Magnetic moments of EuNi9Sn2 (P4/mbm)

The starting structure is that of TbNi9In2 (P4/mbm), with Tb replaced by Eu, and In replaced by Sn.

Method
VASP relaxed the atoms and the lattice in PBE+U, with PBE PAW potentials (Ni_pv, Sn_d, Eu), a 520 eV cutoff, Gaussian smearing of 0.1 eV, U = 6 eV on Eu f and 3×3×6 k-points along the computed cell's own vectors. The spins are collinear and spin–orbit coupling is left out, so no moment has an orbital part. An atom's moment is the part within a sphere round it, so the atoms' moments needn't add up to the cell's. In a test, a search of spin orders like the one below ended with antiparallel spins for three in four known antiferromagnets, and with parallel ones for seven in eight ferromagnets.

Computing times, on virtual CPUs of a shared Intel Xeon server
Method | k-points | Work | Runs | Total CPU time
PBE+U (VASP) | 3×3×6 | 1 cell of 24 atoms, relaxed | 5 | 36 h
A total includes any relaxation, mostly from another method's geometry, and further runs for band edges, spin states, other properties or references, whose cells and meshes can differ.

The PBE+U formation energy is against the pure elements, each relaxed by the same method, and has no fitted corrections. In a test on known compounds, such values lay typically 0.05 eV per atom from measured enthalpies, and over 0.18 in one case of ten. It doesn't show whether the crystal is stable against other compounds.

Structure
The crystal is tetragonal, P4/mbm (No. 127), with a = 8.227 Å, c = 4.925 Å. These and the sites are of the conventional cell, and the computed one has 24 atoms.

Element | Site | Position | Spin moment in PBE+U (μB)
Ni | 2c | 0, 1/2, 1/2 | −0.08
Ni | 8j | 0.2087, 0.0680, 1/2 | −0.21
Ni | 8k | 0.1728, 0.3272, 0.2475 | −0.10
Sn | 4g | 0.3717, 0.1283, 0 | 0.00
Eu | 2a | 0, 0, 0 | 6.67

Results
Property | Method and value
Net spin moment of the 24-atom cell | PBE+U gives 11.69 μB
Formation energy | PBE+U gives −0.146 eV/atom
Volume | PBE+U gives 13.89 Å³ per atom

In PBE+U the state given has antiparallel spins that don't cancel, and no gap or one of under 0.1 eV. Its spins started with sizes of 1.5 μB on Ni and 7 μB on Eu. The crystal was first relaxed from a start with the spin of Eu opposed to those of the 3d metals, and two other patterns of signs were then tried at that geometry. The first state is the one given. The nearest other had antiparallel spins that cancel, and lay 1 meV per atom of Eu above it. So small a difference leaves the true order open. The relaxation kept the symmetry of the atoms and their starting spins. Any distortions of under 0.02 Å were then averaged out.